HfZrMn2Fe2P4 (C222)

HfZrMn2Fe2P4 was modelled from ZrMnFeP2 (I-4m2) by replacing 50% of the Zr by Hf in an ordered pattern.

Structure relaxed by r2SCAN in our DFT code. Relaxed separately: the hybrid HSE06 (our DFT code) and PBEsol (our DFT code).

Computing times, on virtual CPUs of a shared AMD EPYC server
Method | k-points | One run
r2SCAN (our DFT code) | 7×7×6 | 1.7 min on 1 CPU
r2SCAN (VASP) | 7×7×6 | not given
PBEsol (our DFT code) | 7×7×6 | 74 s on 1 CPU
TM (VASP) | 7×7×6 | not given
r2SCAN+rVV10 (our DFT code) | 7×7×6 | 75 s on 1 CPU
HSE06 (our DFT code) | 7×7×6 | 86 s on 6 CPUs
RPA@r2SCAN (VASP) | n/a | not given
PBEsol+DMFT (w2dynamics) | 8×8×6 | not given
One run is the wall time to compute the 10-atom cell from scratch, at fixed geometry with those k-points, plus any analysis of its bands, orbitals and charges, which differs between methods. The RPA's time for a cell covers about twenty starts of its program, on the primitive cell and several k-meshes, which count as one run. DMFT's k-points and times are for primitive cells, which can have fewer atoms, and one run covers its bands and all the iterations of its loop.

The properties listed below are for a state with no moment on Fe or Mn. The formation energy's elemental references include antiferromagnetic fcc Mn and orthorhombic P. HSE06 tends to make a metal's bands too wide and its moments too large, so a GGA is often nearer to measurement. The density of states is a broadened average over interpolated bands, and can be 20% or more from the value at the Fermi level itself.

The crystal is orthorhombic (C222). Its primitive cell in POSCAR format:
HfZrMn2Fe2P4
1.0
-1.8879 -1.8879 -4.4801
1.8879 1.8879 -4.4801
3.7738 -3.7738 0
P Mn Fe Hf Zr
4 2 2 1 1
Direct
0.629 0.629 0
0.1295 0.1295 0.5
0.8705 0.8705 0.5
0.371 0.371 0
0.5 0 0.2494
0 0.5 0.7506
0 0.5 0.2494
0.5 0 0.7506
0 0 0
0.5 0.5 0.5

At 0 K, r2SCAN finds no imaginary vibration at the zone centre. The RPA's numerical error is about 5 meV per atom in a crystal with a clear gap and 15 in one without, or at times three times that, so it doesn't resolve smaller differences. Its formation energies count from magnetic elements whose own energies can be 0.1 to 0.2 eV per atom off. Between two structures, the frozen 4f shell of Hf can add up to 5 meV per atom for each 1% by which their volumes differ. In RPA@r2SCAN (VASP), at the r2SCAN geometry, this crystal's formation energy from the elements is −0.780 eV/atom, and its energy of mixing from ZrMnFeP2 and HfMnFeP2 in the I-4m2 structure is 3.8 meV/atom.

Formation energy (eV/atom): r2SCAN gives −0.748, HSE06 gives −0.392, PBEsol gives −0.997
Volume per atom (Å³): r2SCAN gives 12.77, HSE06 gives 12.55, PBEsol gives 12.61
Bulk modulus (GPa): HSE06 gives 236, PBEsol gives 222
Density of states within 0.4 eV of E_F (states/eV per atom): r2SCAN gives 0.51, HSE06 gives 0.29, PBEsol gives 0.63
Shear modulus (GPa): HSE06 gives 144, PBEsol gives 117
Debye temperature from elasticity (K): HSE06 gives 599, PBEsol gives 542

It has no band gap in r2SCAN, and the states at the Fermi level are mainly Mn d and Fe d. It has none in HSE06 either. Dynamical mean-field theory (PBEsol+DMFT in w2dynamics; U = 6.6 eV and J = 0.82 eV on Fe d; U = 6 eV and J = 0.76 eV on Mn d; a static U of 2 eV on P p) describes the paramagnet at 600 K. Such results depend on U and J, and some true Mott insulators stay metals. The paramagnet is a Fermi liquid. It has a mass enhancement of 1.2 and no large unscreened d moment.